Relaxed structures: B3As2Sb

Films of B3As2Sb with (100) faces were cut to different thicknesses. Each has the bulk's composition, and bare surfaces. Indices refer to the conventional cell of the ordered crystal (Imm2). On the cubic axes of the simpler crystal in which As and Sb aren't told apart, (100) is of the type {110}. The in-plane lattice was held at the bulk's, and all atoms relaxed.

The (100) surface of B3As2Sb (Imm2), 3.5 Å film, relaxed in LDA (VASP):
12
Lattice="4.9032 0 0 0 10.3968 0 0 0 14.7309" pbc="T T F"
Sb 2.26 5.198 6.147
As 2.262 1.698 6.478
As 2.262 8.699 6.478
B 1.381 3.384 7.094
B 1.381 7.012 7.094
B 1.488 0 7.208
B 3.939 5.198 7.523
B 3.833 1.814 7.636
B 3.833 8.583 7.636
As 4.713 3.501 8.253
As 4.713 6.896 8.253
Sb 4.711 0 8.584

The (100) surface of B3As2Sb (Imm2), 5.2 Å film, relaxed in LDA (VASP):
18
Lattice="4.9032 0 0 0 10.3968 0 0 0 16.4616" pbc="T T F"
Sb 2.476 5.198 6.248
As 2.411 1.726 6.333
As 2.411 8.671 6.333
B 1.493 0 6.827
B 1.39 3.352 6.93
B 1.39 7.045 6.93
Sb 4.688 0 8.231
B 3.396 1.859 8.231
As 4.744 3.439 8.231
B 3.702 5.198 8.231
As 4.744 6.958 8.231
B 3.396 8.538 8.231
B 1.39 3.352 9.531
B 1.39 7.045 9.531
B 1.493 0 9.635
As 2.411 1.726 10.129
As 2.411 8.671 10.129
Sb 2.476 5.198 10.214

The (100) surface of B3As2Sb (Imm2), 6.9 Å film, relaxed in LDA (VASP):
24
Lattice="4.9032 0 0 0 10.3968 0 0 0 18.1923" pbc="T T F"
Sb 2.472 5.198 6.25
As 2.448 1.742 6.37
As 2.448 8.655 6.37
B 1.531 0 6.827
B 1.382 3.355 6.935
B 1.382 7.042 6.935
Sb 4.773 0 8.205
B 3.511 1.845 8.205
B 3.743 5.198 8.201
B 3.511 8.552 8.205
As 4.789 3.447 8.259
As 4.789 6.95 8.259
As 2.337 1.752 9.934
As 2.337 8.645 9.934
B 1.291 0 9.992
B 1.059 3.354 9.987
Sb 2.321 5.198 9.988
B 1.059 7.043 9.987
B 3.834 1.844 11.257
B 3.834 8.553 11.257
B 3.982 5.198 11.365
As 4.9 3.457 11.823
As 4.9 6.94 11.823
Sb 0.021 0 11.943
